Relaxed structures: NbMoGe4

The amount of Sn in NbMoGe4 was varied, by putting it in place of one Ge atom (site 1 of 4) in cells of 24 and 12 atoms. In each cell the atoms and the lattice relaxed.

NbMoGe4 (Pmc21), relaxed in r2SCAN (GPAW):
{"group": "Pmc2_1", "cell": {"a": 3.466, "b": 8.793, "c": 6.417}, "sites": [["Ge", "2a", 0, 0.2026, 0.3691], ["Ge", "2a", 0, 0.3772, 0.9258], ["Ge", "2b", 0.5, 0.1173, 0.0687], ["Ge", "2b", 0.5, 0.287, 0.6356], ["Mo", "2a", 0, 0.077, 0.7516], ["Nb", "2b", 0.5, 0.4215, 0.2492]]}

Sn substituting for Ge (site 1 of 4) in NbMoGe4 (Pmc21), 6.25% Sn, relaxed in PBEsol (GPAW):
24
Lattice="-6.9279 0 0 3.464 -0.0089 6.4379 0 8.7805 -0.0121" pbc="T T T"
Sn -5.196 1.025 0.406
Ge -1.732 1.019 0.414
Ge -1.732 6.231 0.864
Ge -5.196 6.266 0.874
Nb -5.196 3.726 1.611
Nb -1.732 3.696 1.605
Mo -3.416 8.074 1.637
Mo -0.048 8.074 1.637
Ge -3.433 1.78 2.391
Ge -0.031 1.78 2.391
Ge -3.457 5.456 2.757
Ge -0.007 5.456 2.757
Ge 1.732 7.724 3.616
Ge -1.732 7.736 3.655
Ge -1.732 2.531 4.107
Ge 1.732 2.536 4.076
Mo -3.511 0.655 4.775
Mo 0.047 0.655 4.775
Nb -1.732 5.081 4.828
Nb 1.732 5.074 4.812
Ge -3.475 6.995 5.587
Ge 0.012 6.995 5.587
Ge -3.478 3.348 5.975
Ge 0.015 3.348 5.975

Sn substituting for Ge (site 1 of 4) in NbMoGe4 (Pmc21), 12.5% Sn, relaxed in PBEsol (GPAW):
12
Lattice="-3.4799 0 0 0 0.0179 -6.4936 0 -8.8053 0.0244" pbc="T T T"
Sn -1.74 -7.766 -6.075
Ge -1.74 -2.526 -5.601
Nb -1.74 -5.059 -4.847
Mo 0 -0.728 -4.794
Ge 0 -6.997 -4.043
Ge 0 -3.323 -3.689
Ge -1.74 -1.058 -2.813
Ge -1.74 -6.243 -2.346
Mo 0 -8.147 -1.712
Nb -1.74 -3.696 -1.614
Ge 0 -1.781 -0.838
Ge 0 -5.4 -0.441

Sn substituting for Ge (site 1 of 4) in NbMoGe4 (Pmc21), 12.5% Sn, relaxed in r2SCAN (GPAW):
12
Lattice="-3.5098 0 0 0 0.0141 -6.5198 0 -8.8389 0.0192" pbc="T T T"
Sn -1.755 -7.793 -6.091
Ge -1.755 -2.529 -5.629
Nb -1.755 -5.079 -4.872
Mo 0 -0.738 -4.809
Ge 0 -7.022 -4.055
Ge 0 -3.334 -3.723
Ge -1.755 -1.064 -2.812
Ge -1.755 -6.276 -2.367
Mo 0 -8.175 -1.715
Nb -1.755 -3.709 -1.626
Ge 0 -1.793 -0.838
Ge 0 -5.437 -0.466
